Relaxed structures: Ba3CaRu2O9

In Ba3CaRu2O9, one Ru atom in 4 was replaced by Mo, Te or Bi. All runs used one cell of 30 atoms, in which the atoms and the lattice relaxed.

Ba3CaRu2O9 (P63/mmc), spin-polarized, not the ground state, relaxed in r2SCAN:
{"group": "P6_3/mmc", "cell": {"a": 5.913, "c": 14.31}, "sites": [["Ba", "2b", 0, 0, 0.25], ["Ba", "4f", "1/3", "2/3", 0.093], ["Ca", "2a", 0, 0, 0], ["O", "6h", 0.0164, 0.5082, 0.75], ["O", "12k", 0.1796, 0.3592, 0.5912], ["Ru", "4f", "1/3", "2/3", 0.6647]]}

Mo substituting for Ru in Ba3CaRu2O9 (P63/mmc), 1 in 4, spin-polarized, not the ground state, relaxed in r2SCAN:
30
Lattice="5.9276 0 0 -2.9638 5.1334 0 0 0 14.3449" pbc="T T T"
Ca 0 0 0.006
O 1.597 0.922 1.333
O 4.331 0.922 1.333
O 2.964 3.289 1.333
Ba 0 3.422 1.264
Ru 2.964 1.711 2.371
Ba 0 0 3.562
O 2.964 0.086 3.601
O 1.557 2.524 3.601
O 4.371 2.524 3.601
Ru 2.964 1.711 4.815
Ba 0 3.422 5.714
O 1.601 0.924 5.878
O 4.327 0.924 5.878
O 2.964 3.285 5.878
Ca 0 0 7.143
Ba 2.964 1.711 8.506
O 0 1.838 8.501
O -1.372 4.214 8.501
O 1.372 4.214 8.501
Mo 0 3.422 9.493
O -1.401 2.613 10.73
O 1.401 2.613 10.73
O 0 5.04 10.73
Ba 0 0 10.844
Ru 0 3.422 12.009
Ba 2.964 1.711 12.981
O 0 1.827 13.055
O -1.382 4.22 13.055
O 1.382 4.22 13.055

Mo substituting for Ru in Ba3CaRu2O9 (P63/mmc), 1 in 4, spin-polarized, not the ground state, relaxed in PBEsol:
30
Lattice="5.8714 0 0 -2.9357 5.0848 0 0 0 14.2985" pbc="T T T"
Ca 0 0 0.007
O 1.574 0.908 1.324
O 4.298 0.908 1.324
O 2.936 3.268 1.324
Ba 0 3.39 1.274
Ru 2.936 1.695 2.362
Ba 0 0 3.543
O 2.936 0.073 3.586
O 1.531 2.506 3.586
O 4.34 2.506 3.586
Ru 2.936 1.695 4.798
Ba 0 3.39 5.665
O 1.58 0.912 5.861
O 4.291 0.912 5.861
O 2.936 3.26 5.861
Ca 0 0 7.116
Ba 2.936 1.695 8.485
O 0 1.807 8.481
O -1.371 4.181 8.481
O 1.371 4.181 8.481
Mo 0 3.39 9.464
O -1.399 2.582 10.705
O 1.399 2.582 10.705
O 0 5.006 10.705
Ba 0 0 10.809
Ru 0 3.39 11.968
Ba 2.936 1.695 12.929
O 0 1.805 13.012
O -1.373 4.182 13.012
O 1.373 4.182 13.012

Te substituting for Ru in Ba3CaRu2O9 (P63/mmc), 1 in 4, spin-polarized, not the ground state, relaxed in r2SCAN:
30
Lattice="5.9336 0 0 -2.9668 5.1387 0 0 0 14.6989" pbc="T T T"
Ca 0 0 0.084
O 1.588 0.917 1.323
O 4.345 0.917 1.323
O 2.967 3.305 1.323
Ba 0 3.426 1.572
Ru 2.967 1.713 2.389
Ba 0 0 3.676
O 2.967 0.108 3.676
O 1.577 2.515 3.676
O 4.357 2.515 3.676
Ru 2.967 1.713 4.962
Ba 0 3.426 5.756
O 1.587 0.916 6.028
O 4.347 0.916 6.028
O 2.967 3.307 6.028
Ca 0 0 7.284
Ba 2.967 1.713 8.399
O 0 1.823 8.675
O -1.388 4.227 8.675
O 1.388 4.227 8.675
Te 0 3.426 9.665
O -1.294 2.679 10.976
O 1.294 2.679 10.976
O 0 4.92 10.976
Ba 0 0 11.066
Ru 0 3.426 12.454
O 0 1.812 13.383
O -1.398 4.233 13.383
O 1.398 4.233 13.383
Ba 2.967 1.713 13.645

Te substituting for Ru in Ba3CaRu2O9 (P63/mmc), 1 in 4, spin-polarized, not the ground state, relaxed in PBEsol (doubtful):
30
Lattice="5.871 0 0 -2.9355 5.0844 0 0 0 14.5869" pbc="T T T"
Ca 0 0 0.082
O 1.578 0.911 1.332
O 4.293 0.911 1.332
O 2.935 3.262 1.332
Ba 0 3.39 1.47
Ru 2.935 1.695 2.418
Ba 0 0 3.628
O 2.935 0.08 3.651
O 1.537 2.502 3.651
O 4.334 2.502 3.651
Ru 2.935 1.695 4.868
Ba 0 3.39 5.734
O 1.578 0.911 5.963
O 4.293 0.911 5.963
O 2.935 3.262 5.963
Ca 0 0 7.211
Ba 2.935 1.695 8.345
O 0 1.787 8.588
O -1.388 4.191 8.588
O 1.388 4.191 8.588
Te 0 3.39 9.593
O -1.304 2.637 10.904
O 1.304 2.637 10.904
O 0 4.895 10.904
Ba 0 0 11.017
Ru 0 3.39 12.356
O 0 1.788 13.321
O -1.387 4.19 13.321
O 1.387 4.19 13.321
Ba 2.935 1.695 13.514

Te substituting for Ru in Ba3CaRu2O9 (P63/mmc), 1 in 4, spin-polarized, not the ground state, relaxed in HSE06:
30
Lattice="5.9259 0 0 -2.9629 5.1319 0 0 0 14.6829" pbc="T T T"
Ca 0 0 0.088
O 1.594 0.92 1.329
O 4.332 0.92 1.329
O 2.963 3.291 1.329
Ba 0 3.421 1.597
Ru 2.963 1.711 2.395
Ba 0 0 3.674
O 2.963 0.119 3.671
O 1.584 2.507 3.671
O 4.342 2.507 3.671
Ru 2.963 1.711 4.949
Ba 0 3.421 5.734
O 1.592 0.919 6.011
O 4.334 0.919 6.011
O 2.963 3.293 6.011
Ca 0 0 7.27
Ba 2.963 1.711 8.362
O 0 1.825 8.673
O -1.382 4.219 8.673
O 1.382 4.219 8.673
Te 0 3.421 9.658
Ba 0 0 11.047
O -1.279 2.683 10.968
O 1.279 2.683 10.968
O 0 4.898 10.968
Ru 0 3.421 12.439
O 0 1.821 13.358
O -1.386 4.222 13.358
O 1.386 4.222 13.358
Ba 2.963 1.711 13.662

Bi substituting for Ru in Ba3CaRu2O9 (P63/mmc), 1 in 4, spin-polarized, not the ground state, relaxed in r2SCAN:
30
Lattice="5.9764 0.0023 -0.0719 -2.986 5.1638 0.0383 -0.1798 0.0066 14.6765" pbc="T T T"
Ca 5.907 0.01 0.006
O 1.685 0.842 1.288
O 2.916 3.297 1.328
O 4.429 1.011 1.41
Ba -0.048 3.446 1.407
Ru 2.965 1.72 2.377
O 1.473 2.45 3.549
O 3.026 0.104 3.619
O 4.283 2.627 3.645
Ba 2.927 5.165 3.608
Ru 2.89 1.739 4.827
O 1.532 0.877 5.83
Ba -0.079 3.457 5.774
O 2.73 3.325 5.854
O 4.272 1.044 5.95
Ca -3.017 5.165 7.278
O -1.379 3.983 8.242
Ba 3.006 1.711 8.421
O 0.368 1.632 8.722
O 1.524 4.435 8.753
Bi -0.004 3.419 9.626
O -1.447 2.596 11.007
Ba -0.13 0.056 11.069
O -0.283 5.006 11.11
O 1.226 2.802 11.322
Ru -0.282 3.48 12.496
Ba 2.751 1.746 13.318
O -1.825 4.181 13.342
O -0.282 1.882 13.494
O 0.924 4.377 13.619

Bi substituting for Ru in Ba3CaRu2O9 (P63/mmc), 1 in 4, spin-polarized, not the ground state, relaxed in PBEsol:
30
Lattice="5.9335 0.0037 -0.1001 -2.9635 5.1185 0.0385 -0.2482 -0.0331 14.6323" pbc="T T T"
Ca 2.881 5.121 0.013
O 1.696 0.822 1.226
O 2.896 3.282 1.312
O 4.431 1.024 1.403
Ba -0.063 3.409 1.395
Ru 2.941 1.701 2.346
O 1.43 2.402 3.501
O 3.003 0.084 3.577
O 4.223 2.615 3.632
Ba 2.883 5.102 3.568
Ru 2.836 1.707 4.79
Ba -0.099 3.417 5.714
O 1.479 0.828 5.774
O 2.643 3.281 5.826
O 4.212 1.022 5.923
Ca -0.044 -0.009 7.221
O -1.348 3.895 8.128
Ba 2.994 1.693 8.342
O 0.429 1.583 8.707
O 1.525 4.435 8.754
Bi -0.011 3.379 9.584
O -1.492 2.547 10.924
Ba -0.161 0.067 11.053
O -0.347 4.945 11.115
O 1.161 2.765 11.335
Ru -0.382 3.408 12.45
Ba 2.651 1.685 13.275
O -1.956 4.072 13.271
O -0.413 1.789 13.421
O 0.765 4.282 13.65
